Relaxed structures: SnO2

Biaxial strain was applied to SnO2 in the (001) plane. Positive strain is tensile. The atoms and the rest of the lattice relaxed, so that the only stress is the imposed one.

SnO2 (P42/mnm), relaxed in PBE+D3(BJ) (VASP):
{"group": "P4_2/mnm", "cell": {"a": 4.798, "c": 3.234}, "sites": [["O", "4f", 0.1938, 0.8062, 0.5], ["Sn", "2a", 0, 0, 0]]}

SnO2 (P42/mnm), relaxed in revTPSS (VASP):
{"group": "P4_2/mnm", "cell": {"a": 4.789, "c": 3.223}, "sites": [["O", "4f", 0.1938, 0.8062, 0.5], ["Sn", "2a", 0, 0, 0]]}

SnO2 (P42/mnm), -1.6% biaxial strain in the (001) plane, relaxed in r2SCAN (our DFT code):
{"group": "P4_2/mnm", "cell": {"a": 4.684, "c": 3.239}, "sites": [["O", "4f", 0.1938, 0.8062, 0.5], ["Sn", "2a", 0, 0, 0]]}

SnO2 (P42/mnm), -1.6% biaxial strain in the (001) plane, relaxed in PBE (our DFT code):
{"group": "P4_2/mnm", "cell": {"a": 4.75, "c": 3.276}, "sites": [["O", "4f", 0.1934, 0.8066, 0.5], ["Sn", "2a", 0, 0, 0]]}

SnO2 (P42/mnm), -1.6% biaxial strain in the (001) plane, relaxed in PBE+D3(BJ) (VASP):
{"group": "P4_2/mnm", "cell": {"a": 4.721, "c": 3.273}, "sites": [["O", "4f", 0.1935, 0.8065, 0.5], ["Sn", "2a", 0, 0, 0]]}

SnO2 (P42/mnm), -1.6% biaxial strain in the (001) plane, relaxed in revTPSS (VASP):
{"group": "P4_2/mnm", "cell": {"a": 4.712, "c": 3.263}, "sites": [["O", "4f", 0.1934, 0.8066, 0.5], ["Sn", "2a", 0, 0, 0]]}

SnO2 (P42/mnm), -0.8% biaxial strain in the (001) plane, relaxed in r2SCAN (our DFT code):
{"group": "P4_2/mnm", "cell": {"a": 4.722, "c": 3.219}, "sites": [["O", "4f", 0.194, 0.806, 0.5], ["Sn", "2a", 0, 0, 0]]}

SnO2 (P42/mnm), -0.8% biaxial strain in the (001) plane, relaxed in PBE (our DFT code):
{"group": "P4_2/mnm", "cell": {"a": 4.789, "c": 3.256}, "sites": [["O", "4f", 0.1935, 0.8065, 0.5], ["Sn", "2a", 0, 0, 0]]}

SnO2 (P42/mnm), -0.8% biaxial strain in the (001) plane, relaxed in PBE+D3(BJ) (VASP):
{"group": "P4_2/mnm", "cell": {"a": 4.76, "c": 3.253}, "sites": [["O", "4f", 0.1937, 0.8063, 0.5], ["Sn", "2a", 0, 0, 0]]}

SnO2 (P42/mnm), -0.8% biaxial strain in the (001) plane, relaxed in revTPSS (VASP):
{"group": "P4_2/mnm", "cell": {"a": 4.751, "c": 3.243}, "sites": [["O", "4f", 0.1936, 0.8064, 0.5], ["Sn", "2a", 0, 0, 0]]}

SnO2 (P42/mnm), +0.8% biaxial strain in the (001) plane, relaxed in r2SCAN (our DFT code):
{"group": "P4_2/mnm", "cell": {"a": 4.798, "c": 3.184}, "sites": [["O", "4f", 0.1941, 0.8059, 0.5], ["Sn", "2a", 0, 0, 0]]}

SnO2 (P42/mnm), +0.8% biaxial strain in the (001) plane, relaxed in PBE (our DFT code):
{"group": "P4_2/mnm", "cell": {"a": 4.866, "c": 3.221}, "sites": [["O", "4f", 0.1933, 0.8067, 0.5], ["Sn", "2a", 0, 0, 0]]}

SnO2 (P42/mnm), +0.8% biaxial strain in the (001) plane, relaxed in PBE+D3(BJ) (VASP):
{"group": "P4_2/mnm", "cell": {"a": 4.837, "c": 3.217}, "sites": [["O", "4f", 0.1938, 0.8062, 0.5], ["Sn", "2a", 0, 0, 0]]}

SnO2 (P42/mnm), +0.8% biaxial strain in the (001) plane, relaxed in revTPSS (VASP):
{"group": "P4_2/mnm", "cell": {"a": 4.827, "c": 3.205}, "sites": [["O", "4f", 0.1938, 0.8062, 0.5], ["Sn", "2a", 0, 0, 0]]}

SnO2 (P42/mnm), +1.6% biaxial strain in the (001) plane, relaxed in r2SCAN (our DFT code):
{"group": "P4_2/mnm", "cell": {"a": 4.836, "c": 3.167}, "sites": [["O", "4f", 0.1939, 0.8061, 0.5], ["Sn", "2a", 0, 0, 0]]}

SnO2 (P42/mnm), +1.6% biaxial strain in the (001) plane, relaxed in PBE (our DFT code):
{"group": "P4_2/mnm", "cell": {"a": 4.905, "c": 3.205}, "sites": [["O", "4f", 0.193, 0.807, 0.5], ["Sn", "2a", 0, 0, 0]]}

SnO2 (P42/mnm), +1.6% biaxial strain in the (001) plane, relaxed in PBE+D3(BJ) (VASP):
{"group": "P4_2/mnm", "cell": {"a": 4.875, "c": 3.201}, "sites": [["O", "4f", 0.1937, 0.8063, 0.5], ["Sn", "2a", 0, 0, 0]]}

SnO2 (P42/mnm), +1.6% biaxial strain in the (001) plane, relaxed in revTPSS (VASP):
{"group": "P4_2/mnm", "cell": {"a": 4.865, "c": 3.188}, "sites": [["O", "4f", 0.1938, 0.8062, 0.5], ["Sn", "2a", 0, 0, 0]]}

SnO2 (P42/mnm), +1.6% biaxial strain in the (001) plane, other dimensions held, relaxed in r2SCAN (our DFT code):
{"group": "P4_2/mnm", "cell": {"a": 4.836, "c": 3.201}, "sites": [["O", "4f", 0.1935, 0.8065, 0.5], ["Sn", "2a", 0, 0, 0]]}

SnO2 (P42/mnm), +1.6% biaxial strain in the (001) plane, other dimensions held, relaxed in PBE (our DFT code):
{"group": "P4_2/mnm", "cell": {"a": 4.905, "c": 3.238}, "sites": [["O", "4f", 0.1926, 0.8074, 0.5], ["Sn", "2a", 0, 0, 0]]}

SnO2 (P42/mnm), +1.6% biaxial strain in the (001) plane, other dimensions held, relaxed in PBE+D3(BJ) (VASP):
{"group": "P4_2/mnm", "cell": {"a": 4.875, "c": 3.235}, "sites": [["O", "4f", 0.1932, 0.8068, 0.5], ["Sn", "2a", 0, 0, 0]]}

SnO2 (P42/mnm), +1.6% biaxial strain in the (001) plane, other dimensions held, relaxed in revTPSS (VASP):
{"group": "P4_2/mnm", "cell": {"a": 4.865, "c": 3.223}, "sites": [["O", "4f", 0.1932, 0.8068, 0.5], ["Sn", "2a", 0, 0, 0]]}
